Computed properties of TiTaGe2 (P4mm)

This crystal was derived from TiMoGe2 (P4mm; itself made from TiCu by substitution) by replacing Mo by Ta.

The DFT code relaxed the cell in PBEsol, with the DFT code's soft PAW datasets, plane waves to 420 eV, Gaussian smearing of 0.1 eV. A copy was also relaxed with the machine-learned potential PET-MAD-S 1.6.

Computing times, on virtual CPUs of a shared Intel Xeon (Granite Rapids) server
Method | k-points | Work | Runs | Total CPU time
PBEsol | 12×12×7 | 4 cells of 4 atoms, relaxed, some with phonons, elastic constants, plasma energy and resistivity | 140 | 7.7 h
PET-MAD-S 1.6 | n/a | 4 cells of 4 atoms, relaxed, some with phonons and elastic constants | 120 | 0.5 min
This crystal was computed as one of a series. A total includes any relaxation, mostly from another method's geometry, and further runs for band edges, spin states, other properties or references, whose cells and meshes can differ.

The plasma energy is the unscreened one, from the bands' slopes on the Fermi surface, which was sampled on a fine grid of its own, and not on the k-mesh. It is not the plasmon's energy, which is shifted by transitions between bands. Among metals that have been measured, Drude fits to optical data mostly come within 10% of such values for simple and noble metals. They are up to about 40% lower for transition metals and their compounds, and lower still for strongly correlated ones. The mean over directions is a root mean square. Spin-orbit coupling can matter with Ta: in tests on metals with 5d elements, it lowered the plasma energy by 5% typically and 17% at most. The resistivity is only the part that phonons cause in a perfect, ordered crystal, by the Boltzmann equation with harmonic phonons and no thermal expansion. In tests, half of 39 compounds measured 1.2 to 2 times PBEsol's, in part from their defects. A third measured more, carbides often several times as much, and a few somewhat less. Spin-orbit coupling is left out, and can matter with Ta: in tests with Ta, W, Re, Ir and Pt, leaving it out put the resistivity 4 to 36% low. The mean over directions is the inverse of the mean conductivity, and is near a polycrystal's value.

The crystal is tetragonal (P4mm). Its primitive cell in POSCAR format:
TiTaGe2
1.0
3.4706 0 0
0 3.4706 0
0 0 5.3633
Ti Ge Ta
1 2 1
Direct
0.5 0.5 0.6347
0 0 0.8581
0.5 0.5 0.1418
0 0 0.3654

Property | PBEsol | PET-MAD-S 1.6
Formation energy (eV/atom) | −0.368 | −0.316
Volume per atom (Å³) | 16.15 | 16.60
Resistivity from phonons at 300 K (mean over directions), in μΩ cm | 17.9 | n/a
Drude plasma energy (mean over directions), in eV | 5.39 | n/a

It has no band gap in PBEsol, and the states at the Fermi level are mainly Ti d and Ta d.

At 0 K, PBEsol finds no imaginary vibration in a supercell of 72 atoms.